Relaxed structures: Sc6AlN7

The amount of Ge in Sc6AlN7 was varied, by putting it in place of one N atom (site 1 of 4) in cells of 42 and 14 atoms. In each cell the atoms and the lattice relaxed.

Sc6AlN7 (R-3m), relaxed in r2SCAN (our DFT code):
{"group": "R-3m", "cell": {"a": 3.141, "c": 53.725}, "sites": [["Al", "3b", 0, 0, 0.5], ["N", "3a", 0, 0, 0], ["N", "6c", 0, 0, 0.1458], ["N", "6c", 0, 0, 0.2847], ["N", "6c", 0, 0, 0.4305], ["Sc", "6c", 0, 0, 0.0729], ["Sc", "6c", 0, 0, 0.2118], ["Sc", "6c", 0, 0, 0.3576]]}

Sc6AlN7 (R-3m), relaxed in SG4 (VASP):
{"group": "R-3m", "cell": {"a": 3.126, "c": 53.408}, "sites": [["Al", "3b", 0, 0, 0.5], ["N", "3a", 0, 0, 0], ["N", "6c", 0, 0, 0.1457], ["N", "6c", 0, 0, 0.2848], ["N", "6c", 0, 0, 0.4305], ["Sc", "6c", 0, 0, 0.0729], ["Sc", "6c", 0, 0, 0.2118], ["Sc", "6c", 0, 0, 0.3576]]}

Sc6AlN7 (R-3m), relaxed in r2SCAN+D3(BJ) (our DFT code):
{"group": "R-3m", "cell": {"a": 3.129, "c": 53.517}, "sites": [["Al", "3b", 0, 0, 0.5], ["N", "3a", 0, 0, 0], ["N", "6c", 0, 0, 0.1458], ["N", "6c", 0, 0, 0.2847], ["N", "6c", 0, 0, 0.4305], ["Sc", "6c", 0, 0, 0.0729], ["Sc", "6c", 0, 0, 0.2118], ["Sc", "6c", 0, 0, 0.3576]]}

Sc6AlN7 (R-3m), relaxed in PBE0 (our DFT code):
{"group": "R-3m", "cell": {"a": 3.135, "c": 53.6}, "sites": [["Al", "3b", 0, 0, 0.5], ["N", "3a", 0, 0, 0], ["N", "6c", 0, 0, 0.1457], ["N", "6c", 0, 0, 0.2847], ["N", "6c", 0, 0, 0.4305], ["Sc", "6c", 0, 0, 0.0729], ["Sc", "6c", 0, 0, 0.2118], ["Sc", "6c", 0, 0, 0.3576]]}

Sc6AlN7 (R-3m), relaxed in HSE06 (our DFT code):
{"group": "R-3m", "cell": {"a": 3.135, "c": 53.598}, "sites": [["Al", "3b", 0, 0, 0.5], ["N", "3a", 0, 0, 0], ["N", "6c", 0, 0, 0.1457], ["N", "6c", 0, 0, 0.2847], ["N", "6c", 0, 0, 0.4305], ["Sc", "6c", 0, 0, 0.0729], ["Sc", "6c", 0, 0, 0.2118], ["Sc", "6c", 0, 0, 0.3576]]}

Ge substituting for N (site 1 of 4) in Sc6AlN7 (R-3m), 4.76% Ge, spin-polarized, relaxed in r2SCAN (our DFT code):
42
Lattice="-4.758 2.7479 -0.0006 4.7572 2.7466 0.0012 -1.5892 -0.9175 -18.1792" pbc="T T T"
N -3.173 1.831 -18.104
N -0.004 1.831 -18.103
N -1.589 4.576 -18.103
Sc -1.589 0.917 -16.81
Sc -3.173 3.661 -16.81
Sc -0.005 3.66 -16.808
N -0.003 -0.002 -15.503
N -1.589 2.746 -15.504
N 1.582 2.745 -15.503
Sc -3.174 1.831 -14.211
Sc -0.003 1.828 -14.21
Sc 3.167 1.831 -14.21
N -1.589 0.914 -12.904
N 1.583 0.914 -12.904
N -0.004 3.661 -12.902
Sc -4.762 2.739 -11.609
Sc -1.584 2.749 -11.609
Sc 1.576 2.748 -11.607
N -3.165 1.836 -10.305
N -0.004 1.817 -10.305
N 3.157 1.835 -10.304
Al -1.59 0.915 -9.222
Al -3.175 3.661 -9.222
Al -0.003 3.662 -9.125
N -4.762 2.727 -8.065
N -1.573 2.755 -8.066
N 1.565 2.754 -8.064
Sc 0.001 1.675 -6.765
Sc -3.036 1.911 -6.76
Sc 3.037 1.911 -6.765
N -1.592 0.922 -5.306
N -3.17 3.656 -5.306
Ge -0.002 3.662 -5.283
Sc 0 0.156 -3.83
Sc -1.72 2.67 -3.83
Sc 1.721 2.669 -3.829
N -3.167 1.835 -2.523
N 0.001 1.828 -2.522
N 3.169 1.834 -2.522
Sc 0.001 3.664 -1.255
Sc -1.585 0.917 -1.215
Sc 1.587 0.916 -1.214

Ge substituting for N (site 1 of 4) in Sc6AlN7 (R-3m), 4.76% Ge, spin-polarized, relaxed in PBEsol (our DFT code) (doubtful):
42
Lattice="-4.7245 2.7275 0.0006 4.7248 2.7278 -0.0012 -1.5714 -0.9073 -18.0739" pbc="T T T"
N -3.145 1.821 -18.001
N 0.001 1.821 -18.001
N -1.572 4.546 -18.001
Sc -1.572 0.912 -16.712
Sc -3.146 3.638 -16.712
Sc 0.002 3.638 -16.712
N 0.003 0.001 -15.414
N -1.572 2.729 -15.414
N 1.578 2.73 -15.415
Sc -3.146 1.821 -14.137
Sc 0.003 1.819 -14.138
Sc 3.152 1.821 -14.138
N -1.572 0.911 -12.828
N 1.578 0.911 -12.828
N 0.003 3.638 -12.828
Sc -4.721 2.724 -11.557
Sc -1.566 2.733 -11.557
Sc 1.573 2.733 -11.558
N -3.139 1.825 -10.242
N 0.003 1.811 -10.244
N 3.144 1.825 -10.244
Al -1.572 0.91 -9.181
Al 1.577 0.912 -9.181
Al 0.003 3.638 -9.093
N -4.722 2.706 -8.006
N -1.551 2.741 -8.004
N 1.558 2.741 -8.007
Sc 0.001 1.658 -6.734
Sc -3.009 1.899 -6.734
Sc 3.012 1.9 -6.734
N -1.572 0.907 -5.276
N 1.575 0.913 -5.276
Ge 0.002 3.638 -5.247
Sc -0.002 0.157 -3.786
Sc -1.713 2.648 -3.788
Sc 1.71 2.647 -3.786
N -3.154 1.816 -2.512
N 0 1.822 -2.513
N -1.572 4.544 -2.513
Sc -1.576 0.909 -1.198
Sc 1.574 0.908 -1.198
Sc -0.001 3.636 -1.231

Ge substituting for N (site 1 of 4) in Sc6AlN7 (R-3m), 4.76% Ge, spin-polarized, relaxed in r2SCAN+D3(BJ) (our DFT code):
42
Lattice="-4.7385 2.7363 -0.0004 4.7381 2.7355 0.0009 -1.5819 -0.9133 -18.1077" pbc="T T T"
N -3.159 1.824 -18.033
N -0.003 1.824 -18.032
N -1.581 4.557 -18.032
Sc -1.581 0.913 -16.744
Sc -3.159 3.646 -16.744
Sc -0.004 3.646 -16.743
N -0.002 -0.001 -15.442
N -1.582 2.735 -15.442
N 1.577 2.735 -15.441
Sc -3.16 1.824 -14.155
Sc -0.002 1.821 -14.155
Sc 3.155 1.824 -14.154
N -1.582 0.911 -12.852
N 1.577 0.91 -12.851
N -0.003 3.646 -12.85
Sc -4.741 2.729 -11.562
Sc -1.577 2.738 -11.562
Sc 1.571 2.737 -11.561
N -3.153 1.828 -10.262
N -0.003 1.811 -10.262
N 3.146 1.827 -10.261
Al -1.583 0.911 -9.185
Al -3.161 3.646 -9.185
Al -0.003 3.646 -9.093
N -4.742 2.714 -8.034
N -1.566 2.744 -8.035
N 1.558 2.743 -8.033
Sc 0 1.668 -6.738
Sc -3.025 1.901 -6.737
Sc 3.024 1.901 -6.738
N -1.584 0.917 -5.287
N -3.157 3.642 -5.287
Ge -0.002 3.647 -5.261
Sc 0.002 0.157 -3.816
Sc -1.712 2.659 -3.815
Sc 1.716 2.659 -3.816
N -3.156 1.826 -2.514
N 0.001 1.823 -2.513
N 3.158 1.825 -2.513
Sc -1.578 0.913 -1.211
Sc 1.581 0.913 -1.211
Sc 0.002 3.649 -1.25

Ge substituting for N (site 1 of 4) in Sc6AlN7 (R-3m), 14.3% Ge, relaxed in r2SCAN (our DFT code):
14
Lattice="3.158 0 0 -1.579 -2.7349 0 0 1.8233 -19.4702" pbc="T T T"
N 1.579 -0.912 -19.142
Sc 1.579 0.912 -17.828
N 0 0 -16.514
Sc 1.579 -0.912 -15.256
N 1.579 0.912 -13.888
Sc 0 0 -12.671
N 1.579 -0.912 -11.254
Al 1.579 0.912 -10.252
N 0 0 -9.005
Sc 1.579 -0.912 -7.842
Ge 0 -1.823 -5.668
Sc 0 0 -3.471
N 1.579 -0.912 -2.316
Sc 0 -1.823 -0.92

Ge substituting for N (site 1 of 4) in Sc6AlN7 (R-3m), 14.3% Ge, relaxed in PBEsol (our DFT code):
14
Lattice="3.1379 0 0 -1.569 -2.7175 0 0 1.8117 -19.3766" pbc="T T T"
N 1.569 -0.906 -19.043
Sc 1.569 0.906 -17.738
N 0 0 -16.435
Sc 1.569 -0.906 -15.185
N 1.569 0.906 -13.829
Sc 0 0 -12.62
N 1.569 -0.906 -11.212
Al 1.569 0.906 -10.214
N 0 0 -8.964
Sc 1.569 -0.906 -7.818
Ge 0 -1.812 -5.637
Sc 0 0 -3.435
N 1.569 -0.906 -2.293
Sc 0 -1.812 -0.903

Ge substituting for N (site 1 of 4) in Sc6AlN7 (R-3m), 14.3% Ge, relaxed in SG4 (VASP):
14
Lattice="3.139 0 0 -1.5695 -2.7185 0 0 1.8123 -19.3977" pbc="T T T"
N 1.57 -0.906 -19.062
Sc 1.57 0.906 -17.756
N 0 0 -16.451
Sc 1.57 -0.906 -15.199
N 1.57 0.906 -13.842
Sc 0 0 -12.63
N 1.57 -0.906 -11.22
Al 1.57 0.906 -10.225
N 0 0 -8.982
Sc 1.57 -0.906 -7.83
Ge 0 -1.812 -5.646
Sc 0 0 -3.441
N 1.57 -0.906 -2.294
Sc 0 -1.812 -0.905

Ge substituting for N (site 1 of 4) in Sc6AlN7 (R-3m), 14.3% Ge, relaxed in r2SCAN+D3(BJ) (our DFT code):
14
Lattice="3.1444 0 0 -1.5722 -2.7231 0 0 1.8154 -19.387" pbc="T T T"
N 1.572 -0.908 -19.061
Sc 1.572 0.908 -17.752
N 0 0 -16.444
Sc 1.572 -0.908 -15.188
N 1.572 0.908 -13.829
Sc 0 0 -12.611
N 1.572 -0.908 -11.205
Al 1.572 0.908 -10.203
N 0 0 -8.968
Sc 1.572 -0.908 -7.804
Ge 0 -1.815 -5.644
Sc 0 0 -3.464
N 1.572 -0.908 -2.308
Sc 0 -1.815 -0.92

Ge substituting for N (site 1 of 4) in Sc6AlN7 (R-3m), 14.3% Ge, relaxed in HSE06 (our DFT code):
14
Lattice="3.1515 0 0 -1.5758 -2.7293 0 0 1.8195 -19.4091" pbc="T T T"
N 1.576 -0.91 -19.081
Sc 1.576 0.91 -17.775
N 0 0 -16.463
Sc 1.576 -0.91 -15.201
N 1.576 0.91 -13.848
Sc 0 0 -12.615
N 1.576 -0.91 -11.232
Al 1.576 0.91 -10.203
N 0 0 -8.984
Sc 1.576 -0.91 -7.805
Ge 0 -1.82 -5.65
Sc 0 0 -3.477
N 1.576 -0.91 -2.305
Sc 0 -1.82 -0.93
